NaLiGe2 (C2/c)

This crystal was built from NaLiC2 (C2/c; itself made from LiC by substitution) by replacing C by Ge.

Method
PBE: plane-wave DFT (GPAW), gave the structure
HSE06@PBE: hybrid DFT (GPAW), at the PBE geometry
PET-OMat-S: machine-learned potential, relaxed for itself
mBJ: DFT with a model potential (VASP), at the PBE geometry

Computing times, on virtual CPUs of a shared server
Method | k-points | One run
PBE (GPAW) | 5×5×4 | 1.8 min on 2 CPUs
mBJ (VASP) | 5×5×4 | not given
HSE06@PBE (GPAW) | 3×3×2 | 31 s on 2 CPUs
PET-OMat-S | n/a | under 1 s on 1 CPU
One run is the wall time to compute the 8-atom cell from scratch, at fixed geometry with those k-points, plus any analysis of its bands, orbitals and charges, which differs between methods.

The cell's proportions changed by 34% as it relaxed. A machine-learned potential finds that this structure, once disturbed, distorts and gains at least 206 meV per atom. The HSE06@PBE k-mesh misses a band edge, which was reached by a step of 0.46 eV along the PBE bands.

Structure
The crystal is monoclinic (C2/c). Its primitive cell in POSCAR format:
NaLiGe2
1.0
3.9262 -3.3394 -0.2101
3.9262 3.3394 -0.2101
-2.6236 0 8.3432
Li Ge Na
2 4 2
Direct
0.4817 0.5183 0.75
0.5183 0.4817 0.25
0.8597 0.4459 0.5652
0.5541 0.1403 0.9348
0.4459 0.8597 0.0652
0.1403 0.5541 0.4348
0.9873 0.0127 0.75
0.0127 0.9873 0.25

Properties
Property | Method and value
Band gap (eV) | PBE gives 0.21, HSE06@PBE gives 0.55, mBJ gives 0.51
Formation energy (eV/atom) | PBE gives 0.043, PET-OMat-S gives 0.031
Volume per atom (Å³) | PBE gives 26.89, PET-OMat-S gives 26.60

Stability
At 0 K, PET-OMat-S finds it unstable against strain. In PBE it is unstable against its elements.